Relaxed structures: CdMg2S2Se

Hydrostatic pressure was applied to CdMg2S2Se. The atoms and the lattice relaxed at each pressure.

CdMg2S2Se (R3m), relaxed in HSE06 (our DFT code):
{"group": "R3m", "cell": {"a": 4.12, "c": 30.302}, "sites": [["Cd", "3a", 0, 0, 0.5513], ["Mg", "3a", 0, 0, 0.005], ["Mg", "3a", 0, 0, 0.7771], ["S", "3a", 0, 0, 0.4675], ["S", "3a", 0, 0, 0.696], ["Se", "3a", 0, 0, 0.9198]]}

CdMg2S2Se (R3m), relaxed in OFR2 (VASP):
{"group": "R3m", "cell": {"a": 4.085, "c": 30.085}, "sites": [["Cd", "3a", 0, 0, 0.4489], ["Mg", "3a", 0, 0, 0.2228], ["Mg", "3a", 0, 0, 0.995], ["S", "3a", 0, 0, 0.3039], ["S", "3a", 0, 0, 0.5328], ["Se", "3a", 0, 0, 0.0799]]}

CdMg2S2Se (R3m), relaxed in HISS (our DFT code):
{"group": "R3m", "cell": {"a": 4.107, "c": 30.181}, "sites": [["Cd", "3a", 0, 0, 0.5514], ["Mg", "3a", 0, 0, 0.0048], ["Mg", "3a", 0, 0, 0.7772], ["S", "3a", 0, 0, 0.4677], ["S", "3a", 0, 0, 0.696], ["Se", "3a", 0, 0, 0.9195]]}

CdMg2S2Se (R3m), at 2 GPa, relaxed in HSE06 (our DFT code):
{"group": "R3m", "cell": {"a": 4.073, "c": 29.97}, "sites": [["Cd", "3a", 0, 0, 0.4489], ["Mg", "3a", 0, 0, 0.2229], ["Mg", "3a", 0, 0, 0.9949], ["S", "3a", 0, 0, 0.304], ["S", "3a", 0, 0, 0.5328], ["Se", "3a", 0, 0, 0.0799]]}

CdMg2S2Se (R3m), at 2 GPa, relaxed in PBEsol (our DFT code):
{"group": "R3m", "cell": {"a": 4.057, "c": 29.756}, "sites": [["Cd", "3a", 0, 0, 0.449], ["Mg", "3a", 0, 0, 0.2224], ["Mg", "3a", 0, 0, 0.9948], ["S", "3a", 0, 0, 0.3041], ["S", "3a", 0, 0, 0.5326], ["Se", "3a", 0, 0, 0.0803]]}

CdMg2S2Se (R3m), at 2 GPa, relaxed in r2SCAN (our DFT code):
{"group": "R3m", "cell": {"a": 4.068, "c": 29.995}, "sites": [["Cd", "3a", 0, 0, 0.551], ["Mg", "3a", 0, 0, 0.0051], ["Mg", "3a", 0, 0, 0.7771], ["S", "3a", 0, 0, 0.4672], ["S", "3a", 0, 0, 0.696], ["Se", "3a", 0, 0, 0.9202]]}

CdMg2S2Se (R3m), at 2 GPa, relaxed in OFR2 (VASP):
{"group": "R3m", "cell": {"a": 4.041, "c": 29.773}, "sites": [["Cd", "3a", 0, 0, 0.4492], ["Mg", "3a", 0, 0, 0.2228], ["Mg", "3a", 0, 0, 0.9947], ["S", "3a", 0, 0, 0.304], ["S", "3a", 0, 0, 0.5331], ["Se", "3a", 0, 0, 0.0795]]}

CdMg2S2Se (R3m), at 2 GPa, relaxed in HISS (our DFT code):
{"group": "R3m", "cell": {"a": 4.062, "c": 29.867}, "sites": [["Cd", "3a", 0, 0, 0.5512], ["Mg", "3a", 0, 0, 0.005], ["Mg", "3a", 0, 0, 0.7772], ["S", "3a", 0, 0, 0.4674], ["S", "3a", 0, 0, 0.696], ["Se", "3a", 0, 0, 0.9198]]}

CdMg2S2Se (R3m), at 4 GPa, relaxed in HSE06 (our DFT code):
{"group": "R3m", "cell": {"a": 4.032, "c": 29.682}, "sites": [["Cd", "3a", 0, 0, 0.4491], ["Mg", "3a", 0, 0, 0.2229], ["Mg", "3a", 0, 0, 0.9947], ["S", "3a", 0, 0, 0.304], ["S", "3a", 0, 0, 0.533], ["Se", "3a", 0, 0, 0.0796]]}

CdMg2S2Se (R3m), at 4 GPa, relaxed in PBEsol (our DFT code):
{"group": "R3m", "cell": {"a": 4.017, "c": 29.455}, "sites": [["Cd", "3a", 0, 0, 0.4492], ["Mg", "3a", 0, 0, 0.2224], ["Mg", "3a", 0, 0, 0.9946], ["S", "3a", 0, 0, 0.3041], ["S", "3a", 0, 0, 0.5329], ["Se", "3a", 0, 0, 0.08]]}

CdMg2S2Se (R3m), at 4 GPa, relaxed in r2SCAN (our DFT code):
{"group": "R3m", "cell": {"a": 4.027, "c": 29.716}, "sites": [["Cd", "3a", 0, 0, 0.4492], ["Mg", "3a", 0, 0, 0.2229], ["Mg", "3a", 0, 0, 0.9948], ["S", "3a", 0, 0, 0.304], ["S", "3a", 0, 0, 0.533], ["Se", "3a", 0, 0, 0.0795]]}

CdMg2S2Se (R3m), at 4 GPa, relaxed in OFR2 (VASP):
{"group": "R3m", "cell": {"a": 4.002, "c": 29.501}, "sites": [["Cd", "3a", 0, 0, 0.4494], ["Mg", "3a", 0, 0, 0.2228], ["Mg", "3a", 0, 0, 0.9945], ["S", "3a", 0, 0, 0.304], ["S", "3a", 0, 0, 0.5333], ["Se", "3a", 0, 0, 0.0792]]}

CdMg2S2Se (R3m), at 4 GPa, relaxed in HISS (our DFT code):
{"group": "R3m", "cell": {"a": 4.023, "c": 29.59}, "sites": [["Cd", "3a", 0, 0, 0.449], ["Mg", "3a", 0, 0, 0.2228], ["Mg", "3a", 0, 0, 0.9948], ["S", "3a", 0, 0, 0.304], ["S", "3a", 0, 0, 0.5328], ["Se", "3a", 0, 0, 0.0799]]}

CdMg2S2Se (R3m), at 8 GPa, relaxed in HSE06 (our DFT code):
{"group": "R3m", "cell": {"a": 3.963, "c": 29.191}, "sites": [["Cd", "3a", 0, 0, 0.4495], ["Mg", "3a", 0, 0, 0.2229], ["Mg", "3a", 0, 0, 0.9943], ["S", "3a", 0, 0, 0.3041], ["S", "3a", 0, 0, 0.5334], ["Se", "3a", 0, 0, 0.0791]]}

CdMg2S2Se (R3m), at 8 GPa, relaxed in PBEsol (our DFT code):
{"group": "R3m", "cell": {"a": 3.951, "c": 28.924}, "sites": [["Cd", "3a", 0, 0, 0.4496], ["Mg", "3a", 0, 0, 0.2224], ["Mg", "3a", 0, 0, 0.9941], ["S", "3a", 0, 0, 0.3042], ["S", "3a", 0, 0, 0.5335], ["Se", "3a", 0, 0, 0.0795]]}

CdMg2S2Se (R3m), at 8 GPa, relaxed in r2SCAN (our DFT code):
{"group": "R3m", "cell": {"a": 3.957, "c": 29.249}, "sites": [["Cd", "3a", 0, 0, 0.4496], ["Mg", "3a", 0, 0, 0.2229], ["Mg", "3a", 0, 0, 0.9944], ["S", "3a", 0, 0, 0.304], ["S", "3a", 0, 0, 0.5334], ["Se", "3a", 0, 0, 0.079]]}

CdMg2S2Se (R3m), at 8 GPa, relaxed in OFR2 (VASP):
{"group": "R3m", "cell": {"a": 3.933, "c": 29.075}, "sites": [["Cd", "3a", 0, 0, 0.4498], ["Mg", "3a", 0, 0, 0.2229], ["Mg", "3a", 0, 0, 0.9942], ["S", "3a", 0, 0, 0.304], ["S", "3a", 0, 0, 0.5337], ["Se", "3a", 0, 0, 0.0787]]}

CdMg2S2Se (R3m), at 8 GPa, relaxed in HISS (our DFT code):
{"group": "R3m", "cell": {"a": 3.956, "c": 29.121}, "sites": [["Cd", "3a", 0, 0, 0.4494], ["Mg", "3a", 0, 0, 0.2228], ["Mg", "3a", 0, 0, 0.9945], ["S", "3a", 0, 0, 0.3041], ["S", "3a", 0, 0, 0.5332], ["Se", "3a", 0, 0, 0.0794]]}
